Relaxed structures: GeSi2N4

In GeSi2N4, one N atom in 16 (next to 1 Ge and 3 Si) was replaced by C, O or S. All runs used one cell of 28 atoms, in which the atoms and the lattice relaxed.

C substituting for N (next to 1 Ge and 3 Si) in GeSi2N4 (Imma), 1 in 16, spin-polarized, relaxed in PBE:
28
Lattice="-5.6224 0 0 0 -5.6856 0.0191 0 -0.0269 7.997" pbc="T T T"
Ge -2.811 -5.673 0.028
N -4.197 -4.241 0.09
N -1.426 -4.241 0.09
Si 0 -1.427 0.97
C -2.811 -5.625 2.025
N 0 -5.613 2.011
Si -4.214 -4.237 1.997
Si -1.408 -4.237 1.997
N -2.811 -2.94 2.006
N 0 -2.937 2.017
Si -2.811 -1.465 3.057
N -4.25 -4.282 3.922
N -1.373 -4.282 3.922
Ge 0 -2.862 4.027
Ge 0 -0.025 3.993
N -4.256 -1.454 4.121
N -1.366 -1.454 4.121
Si -2.811 -4.285 4.996
N -2.811 -2.769 6.006
N 0 -2.773 6.01
Si -4.221 -1.442 6.006
Si -1.401 -1.442 6.006
N -2.811 -0.115 6.005
N 0 -0.11 5.993
Si 0 -4.28 7.024
N -4.196 -1.452 7.895
N -1.427 -1.452 7.895
Ge -2.811 -2.863 7.996

C substituting for N (next to 1 Ge and 3 Si) in GeSi2N4 (Imma), 1 in 16, spin-polarized, relaxed in r2SCAN+D3(BJ):
28
Lattice="-5.584 0 0 0 -5.6011 0.0311 0 -0.0438 7.8939" pbc="T T T"
Ge -2.792 -2.771 0.034
N -4.163 -4.174 0.083
N -1.421 -4.174 0.083
Si 0 -1.395 0.983
C -2.792 -5.524 2.046
N 0 -5.512 2.001
Si -4.201 -4.223 1.967
Si -1.383 -4.223 1.967
N -2.792 -2.916 1.985
N 0 -2.899 1.992
Si -2.792 -1.466 3.024
N -4.222 -4.234 3.889
N -1.362 -4.234 3.889
Ge 0 -0.036 3.941
Ge 0 -2.833 3.964
N -4.231 -1.45 4.068
N -1.353 -1.45 4.068
Si -2.792 -4.227 4.934
N -2.792 -2.738 5.947
N 0 -2.743 5.943
Si -4.193 -1.44 5.929
Si -1.391 -1.44 5.929
N -2.792 -0.124 5.918
N 0 -0.127 5.917
Si 0 -4.232 6.934
N -4.153 -1.425 7.822
N -1.431 -1.425 7.822
Ge -2.792 -5.591 7.874

O substituting for N (next to 1 Ge and 3 Si) in GeSi2N4 (Imma), 1 in 16, relaxed in PBE:
28
Lattice="-5.6569 0 0 0 -5.6531 0.003 0 -0.0043 7.9945" pbc="T T T"
N -4.21 -4.245 0.126
N -1.447 -4.245 0.126
Si 0 -1.373 0.943
N 0 -5.536 1.993
Si -4.298 -4.168 1.993
Si -1.359 -4.168 1.993
N -2.828 -2.957 2.007
N 0 -2.878 1.989
O -2.828 -0.025 2.07
Si -2.828 -1.486 3.09
N -4.261 -4.25 3.876
N -1.396 -4.25 3.876
Ge 0 -2.839 4.029
Ge 0 -0.006 3.992
N -4.271 -1.429 4.098
N -1.386 -1.429 4.098
Si -2.828 -4.232 4.937
N 0 -2.752 6.015
N -2.828 -2.74 5.994
Si -4.247 -1.423 5.995
Si -1.41 -1.423 5.995
N -2.828 -0.087 5.968
N 0 -0.099 6
Si 0 -4.26 7.048
Ge -2.828 -5.633 7.905
N -4.21 -1.402 7.905
N -1.447 -1.402 7.905
Ge -2.828 -2.815 7.99

O substituting for N (next to 1 Ge and 3 Si) in GeSi2N4 (Imma), 1 in 16, relaxed in r2SCAN+D3(BJ):
28
Lattice="-5.5864 0 0 0 -5.5769 0.0017 0 -0.0023 7.9143" pbc="T T T"
N -4.156 -4.19 0.123
N -1.431 -4.19 0.123
Si 0 -1.354 0.935
N 0 -5.467 1.977
Si -4.242 -4.117 1.973
Si -1.345 -4.117 1.973
N -2.793 -2.911 1.982
N 0 -2.839 1.974
O -2.793 -0.012 2.041
Si -2.793 -1.466 3.056
N -4.21 -4.191 3.838
N -1.376 -4.191 3.838
Ge 0 -2.799 3.985
Ge 0 -0.005 3.954
N -4.219 -1.408 4.053
N -1.367 -1.408 4.053
Si -2.793 -4.171 4.887
N -2.793 -2.705 5.938
N 0 -2.717 5.949
Si -4.194 -1.403 5.934
Si -1.392 -1.403 5.934
N -2.793 -0.081 5.913
N 0 -0.093 5.936
Si 0 -4.202 6.978
Ge -2.793 -5.556 7.823
N -4.155 -1.381 7.828
N -1.431 -1.381 7.828
Ge -2.793 -2.776 7.91

S substituting for N (next to 1 Ge and 3 Si) in GeSi2N4 (Imma), 1 in 16, relaxed in PBE:
28
Lattice="-5.7135 0 0 0 -5.7305 0.0244 0 -0.0342 8.1273" pbc="T T T"
N -4.264 -4.256 0.101
N -1.449 -4.256 0.101
Si 0 -1.354 0.935
N 0 -5.574 2.022
Si -4.38 -4.19 1.998
Si -1.334 -4.19 1.998
N -2.857 -3.046 2.036
N 0 -2.88 2.021
S -2.857 -0.097 2.105
Si -2.857 -1.846 3.373
N -4.326 -4.3 3.973
N -1.387 -4.3 3.973
Ge 0 -0.024 4.047
Ge 0 -2.924 4.177
N -4.35 -1.51 4.237
N -1.363 -1.51 4.237
Si -2.857 -4.287 5.025
N -2.857 -0.101 6.033
N -2.857 -2.785 6.115
N 0 -2.819 6.141
Si -4.312 -1.467 6.118
Si -1.402 -1.467 6.118
N 0 -0.118 6.1
Si 0 -4.327 7.159
Ge -2.857 -5.682 7.966
N -4.262 -1.428 7.997
N -1.451 -1.428 7.997
Ge -2.857 -2.842 8.123

S substituting for N (next to 1 Ge and 3 Si) in GeSi2N4 (Imma), 1 in 16, relaxed in r2SCAN+D3(BJ):
28
Lattice="-5.6463 0 0 0 -5.6622 0.0202 0 -0.0281 8.03" pbc="T T T"
N -4.211 -4.207 0.092
N -1.436 -4.207 0.092
Si 0 -1.34 0.928
N 0 -5.51 1.997
Si -4.328 -4.141 1.971
Si -1.318 -4.141 1.971
N -2.823 -3.005 2.002
N 0 -2.844 1.998
S -2.823 -0.095 2.078
Si -2.823 -1.824 3.331
N -4.281 -4.246 3.927
N -1.365 -4.246 3.927
Ge 0 -0.021 4
Ge 0 -2.884 4.121
N -4.304 -1.485 4.18
N -1.343 -1.485 4.18
Si -2.823 -4.228 4.963
N -2.823 -2.749 6.047
Si -4.261 -1.443 6.044
Si -1.386 -1.443 6.044
N -2.823 -0.093 5.964
N 0 -0.109 6.025
N 0 -2.78 6.062
Si 0 -4.27 7.065
Ge -2.823 -5.612 7.869
N -4.209 -1.408 7.904
N -1.437 -1.408 7.904
Ge -2.823 -2.806 8.025
